Crystal record: SrAlSn (P63/mmc)

SrAlSn was modelled from SrGaSn (P63/mmc) by replacing Ga by Al.

VASP relaxed the cell in r2SCAN, with PBE PAW potentials (Al, Sr_sv, Sn_d), a 450 eV cutoff, Gaussian smearing of 0.1 eV. A copy was also relaxed with PBEsol (VASP) and the machine-learned potential MACE-MPA-0.

Computing times, on virtual CPUs of a shared Intel Xeon server
Method | k-points | One run
r2SCAN (VASP) | 9×9×2 | 5 min on 2 CPUs
PBEsol (VASP) | 9×9×2 | 4 min on 1 CPU
LAK (VASP) | 9×9×2 | 37 min on 1 CPU
MACE-MPA-0 | n/a | under 1 s on 1 CPU
One run is the wall time to compute the 12-atom cell from scratch, at fixed geometry with those k-points, plus any analysis of its bands, orbitals and charges, which differs between methods.

The density of states is a broadened average over interpolated bands, and can be 20% or more from the value at the Fermi level itself.

The crystal is hexagonal (P63/mmc). Its primitive cell in POSCAR format:
SrAlSn
1.0
4.6117 0 0
-2.3059 3.9939 0
0 0 18.7636
Al Sr Sn
4 4 4
Direct
0.6667 0.3333 0.8433
0.3333 0.6667 0.3433
0.6667 0.3333 0.6567
0.3333 0.6667 0.1567
0 0 0
0 0 0.25
0 0 0.5
0 0 0.75
0.3333 0.6667 0.6171
0.6667 0.3333 0.1171
0.6667 0.3333 0.3829
0.3333 0.6667 0.8829

Property | r2SCAN | PBEsol | MACE-MPA-0
Formation energy (eV/atom) | −0.532 | −0.482 | −0.449
Volume per atom (Å³) | 28.80 | 27.69 | 28.71
Bulk modulus (GPa) | n/a | 43 | 43
Density of states within 0.4 eV of E_F (states/eV per atom) | 0.21 | 0.21 | n/a
Shear modulus (GPa) | n/a | 32 | 28
Debye temperature from elasticity (K) | n/a | 285 | 270
Highest phonon at Γ (cm⁻¹) | 291 | 289 | 271

It has no band gap in r2SCAN.

At 0 K, r2SCAN finds no imaginary vibration at the zone centre.